Trigonal LaYZn2In2 from first principles

The starting structure is a calculated one from the Alexandria database (agm004743776).

The geometry is from r2SCAN (our DFT code, 500 eV cutoff) under symmetry constraints. Single-point runs followed with the hybrid HSE06 (our DFT code). Values from PBEsol (our DFT code) and the machine-learned potential PET-MAD-S 1.6 follow a separate relaxation.

Computing times, on virtual CPUs of a shared AMD EPYC server
Method | k-points | One run
r2SCAN (our DFT code) | 9×9×5 | 48 s on 1 CPU
r2SCAN (VASP) | 9×9×5 | not given
PBEsol (our DFT code) | 9×9×5 | 31 s on 1 CPU
r2SCAN+rVV10+SOC (our DFT code) | 9×9×5 | 83 s on 1 CPU
HSE06 (our DFT code) | 9×9×5 | 46 s on 8 CPUs
PET-MAD-S 1.6 | n/a | under 1 s on 1 CPU
One run is the wall time to compute the 6-atom cell from scratch, at fixed geometry with those k-points, plus any analysis of its bands, orbitals and charges, which differs between methods.

HSE06 tends to make a metal's bands too wide and its moments too large, so a GGA is often nearer to measurement. The density of states is a broadened average over interpolated bands, and can be 20% or more from the value at the Fermi level itself.

Trigonal, P-3m1 (No. 164), with a = 4.663 Å, c = 7.746 Å
Zn 2d (1/3, 2/3, 0.292)
Y 1b (0, 0, 1/2)
In 2d (2/3, 1/3, 0.268)
La 1a (0, 0, 0)

Property | Method and value
Formation energy (eV/atom) | r2SCAN gives −0.575, PBEsol gives −0.492, PET-MAD-S 1.6 gives −0.598
Volume per atom (Å³) | r2SCAN gives 24.32, PBEsol gives 23.39, PET-MAD-S 1.6 gives 24.01
Bulk modulus (GPa) | PBEsol gives 67, PET-MAD-S 1.6 gives 65
Density of states at E_F (states/eV per atom) | r2SCAN gives 0.52, HSE06 gives 0.44, PBEsol gives 0.62
Shear modulus (GPa) | PBEsol gives 45, PET-MAD-S 1.6 gives 43
Debye temperature from elasticity (K) | PBEsol gives 292, PET-MAD-S 1.6 gives 289
Highest phonon at Γ (cm⁻¹) | PBEsol gives 191, PET-MAD-S 1.6 gives 186

It has no band gap in r2SCAN. It has none in HSE06 either.

At 0 K, PBEsol finds it unstable, with imaginary vibration at the zone centre (down to 66i cm⁻¹).